Crystal record: Gd2Fe21B6 (Fm-3m)

The starting structure is that of Ti2Ni21B6 (Fm-3m), with Ti replaced by Gd, and Ni replaced by Fe.

VASP relaxed the atoms and the lattice in PBE+U, with PBE PAW potentials (B, Fe_pv, Gd), a 520 eV cutoff, Gaussian smearing of 0.1 eV, U = 6 eV on Gd f and 4×4×4 k-points along the computed cell's own vectors. The spins are collinear and spin–orbit coupling is left out, so no moment has an orbital part. An atom's moment is the part within a sphere round it, so the atoms' moments needn't add up to the cell's. In a test, such moments on V to Ni lay typically 0.2 to 0.4 μB from measured ordered moments. In a test, a search of spin orders like the one below ended with antiparallel spins for three in four known antiferromagnets, and with parallel ones for seven in eight ferromagnets.

Computing times, on virtual CPUs of a shared server
Method | k-points | Work | Runs | Total CPU time
PBE+U (VASP) | 4×4×4 | 1 cell of 29 atoms, relaxed | 3 | 6.6 h
A total includes any relaxation, mostly from another method's geometry, and further runs for band edges, spin states, other properties or references, whose cells and meshes can differ.

The PBE+U formation energy is against the pure elements, each relaxed by the same method, and has no fitted corrections. In a test on known compounds, such values lay typically 0.05 eV per atom from measured enthalpies, and over 0.18 in one case of ten. It doesn't show whether the crystal is stable against other compounds.

The crystal is cubic, Fm-3m (No. 225), with a = 10.874 Å. These and the sites are of the conventional cell, and the computed one has 29 atoms.

Element | Site | Position | Spin moment in PBE+U (μB)
B | 24e | 0, 0, 0.2713 | −0.16
Fe | 4a | 0, 0, 0 | 2.60
Fe | 32f | 0.1109, 0.1109, 0.3891 | 1.96
Fe | 48h | 0, 0.1698, 0.1698 | 2.27
Gd | 8c | 1/4, 1/4, 1/4 | −7.07

Net spin moment of the 29-atom cell: PBE+U gives 28.70 μB
Formation energy: PBE+U gives −0.143 eV/atom
Volume: PBE+U gives 11.08 Å³ per atom

In PBE+U the state given has antiparallel spins that don't cancel, and no gap or one of under 0.1 eV. Its spins started with sizes of 3 μB on Fe and 7 μB on Gd. The crystal was first relaxed from a start with the spin of Gd opposed to those of the 3d metals, and one other pattern of signs was then tried at that geometry. The first state is the one given. The other had parallel spins, with a net moment of 56.98 μB for this cell, and lay 25 meV per atom of Fe or Gd above it. An order that wasn't tried may lie lower. The relaxation kept the symmetry of the atoms and their starting spins. Any distortions of under 0.02 Å were then averaged out.